Relaxed structures: AuPO4

In AuPO4, a fraction x of the P atoms was replaced by As. Every composition used one cell of 12 atoms with 2 of these sites, and the atoms and the lattice relaxed.

AuPO4 (C2/c), relaxed in r2SCAN (VASP):
{"group": "C2/c", "cell": {"a": 7.75, "b": 5.684, "c": 7.747, "beta": 97.56}, "sites": [["Au", "4c", 0.25, 0.25, 0], ["O", "8f", 0.0205, 0.2287, 0.0886], ["O", "8f", 0.1685, 0.0692, 0.7852], ["P", "4e", 0, 0.0767, 0.25]]}

AuPO4 (C2/c), relaxed in PBEsol (VASP):
{"group": "C2/c", "cell": {"a": 7.675, "b": 5.982, "c": 7.637, "beta": 98.7}, "sites": [["Au", "4c", 0.25, 0.25, 0], ["O", "8f", 0.0199, 0.2201, 0.0856], ["O", "8f", 0.1731, 0.0635, 0.7883], ["P", "4e", 0, 0.0741, 0.25]]}

AuPO4 (C2/c), relaxed in N12 (VASP) (doubtful: it relaxed to a cell whose proportions differ from the given one's by over 8%):
{"group": "C2/c", "cell": {"a": 7.644, "b": 6.164, "c": 7.693, "beta": 98.92}, "sites": [["Au", "4c", 0.25, 0.25, 0], ["O", "8f", 0.0255, 0.2092, 0.0917], ["O", "8f", 0.1699, 0.0645, 0.7942], ["P", "4e", 0, 0.0686, 0.25]]}

AuPO4 (C2/c), relaxed in r2SCAN+D3(BJ) (VASP):
{"group": "C2/c", "cell": {"a": 7.817, "b": 5.357, "c": 7.813, "beta": 96.28}, "sites": [["Au", "4c", 0.25, 0.25, 0], ["O", "8f", 0.021, 0.238, 0.0897], ["O", "8f", 0.1658, 0.079, 0.7817], ["P", "4e", 0, 0.077, 0.25]]}

Au2AsPO8 (C2), relaxed in r2SCAN (VASP):
{"group": "C2", "cell": {"a": 7.893, "b": 5.728, "c": 7.845, "beta": 96.67}, "sites": [["As", "2a", 0, 0.0716, 0], ["Au", "4c", 0.2467, 0.2506, 0.743], ["O", "4c", 0.0173, 0.2385, 0.8221], ["O", "4c", 0.0228, 0.7766, 0.3407], ["O", "4c", 0.1658, 0.0722, 0.5317], ["O", "4c", 0.1831, 0.9126, 0.0358], ["P", "2b", 0, 0.9276, 0.5]]}

Au2AsPO8 (C2), relaxed in PBEsol (VASP):
{"group": "C2", "cell": {"a": 7.827, "b": 6.047, "c": 7.699, "beta": 97.76}, "sites": [["As", "2a", 0, 0.0687, 0], ["Au", "4c", 0.2464, 0.2503, 0.7428], ["O", "4c", 0.0158, 0.2297, 0.8177], ["O", "4c", 0.0223, 0.7848, 0.3367], ["O", "4c", 0.1703, 0.0648, 0.5345], ["O", "4c", 0.1895, 0.9214, 0.0387], ["P", "2b", 0, 0.9294, 0.5]]}

Au2AsPO8 (C2), relaxed in N12 (VASP) (doubtful: it relaxed to a cell whose proportions differ from the given one's by over 8%):
{"group": "C2", "cell": {"a": 7.795, "b": 6.233, "c": 7.764, "beta": 98.03}, "sites": [["As", "2a", 0, 0.0634, 0], ["Au", "4c", 0.2464, 0.2502, 0.7426], ["O", "4c", 0.0208, 0.2184, 0.8242], ["O", "4c", 0.0274, 0.7956, 0.3429], ["O", "4c", 0.1671, 0.0658, 0.5402], ["O", "4c", 0.186, 0.9209, 0.0446], ["P", "2b", 0, 0.9346, 0.5]]}

Au2AsPO8 (C2), relaxed in r2SCAN+D3(BJ) (VASP):
{"group": "C2", "cell": {"a": 7.932, "b": 5.428, "c": 7.904, "beta": 95.65}, "sites": [["As", "2a", 0, 0.0726, 0], ["Au", "4c", 0.247, 0.2507, 0.7432], ["O", "4c", 0.0177, 0.2481, 0.8231], ["O", "4c", 0.0225, 0.7684, 0.3414], ["O", "4c", 0.164, 0.0812, 0.5284], ["O", "4c", 0.1802, 0.9016, 0.0324], ["P", "2b", 0, 0.9275, 0.5]]}

Au2AsPO8 (C2), relaxed in HSE06 (VASP):
{"group": "C2", "cell": {"a": 7.833, "b": 6.046, "c": 7.803, "beta": 97.38}, "sites": [["As", "2a", 0, 0.0659, 0], ["Au", "4c", 0.2466, 0.2504, 0.7427], ["O", "4c", 0.0207, 0.2255, 0.8245], ["O", "4c", 0.0265, 0.7886, 0.3425], ["O", "4c", 0.1661, 0.0698, 0.5377], ["O", "4c", 0.1836, 0.9163, 0.0421], ["P", "2b", 0, 0.9328, 0.5]]}

AuAsO4 (C2/c), relaxed in r2SCAN (VASP):
{"group": "C2/c", "cell": {"a": 8.068, "b": 5.833, "c": 7.865, "beta": 96.15}, "sites": [["As", "4e", 0, 0.0662, 0.25], ["Au", "4c", 0.25, 0.25, 0], ["O", "8f", 0.0209, 0.2314, 0.0733], ["O", "8f", 0.181, 0.0874, 0.7815]]}

AuAsO4 (C2/c), relaxed in N12 (VASP) (doubtful: it relaxed to a cell whose proportions differ from the given one's by over 8%):
{"group": "C2/c", "cell": {"a": 7.969, "b": 6.382, "c": 7.747, "beta": 97.59}, "sites": [["As", "4e", 0, 0.0587, 0.25], ["Au", "4c", 0.25, 0.25, 0], ["O", "8f", 0.0242, 0.2112, 0.0744], ["O", "8f", 0.1841, 0.0779, 0.7902]]}

AuAsO4 (C2/c), relaxed in r2SCAN+D3(BJ) (VASP):
{"group": "C2/c", "cell": {"a": 8.094, "b": 5.537, "c": 7.92, "beta": 95.24}, "sites": [["As", "4e", 0, 0.0668, 0.25], ["Au", "4c", 0.25, 0.25, 0], ["O", "8f", 0.0208, 0.2404, 0.0742], ["O", "8f", 0.1786, 0.098, 0.778]]}
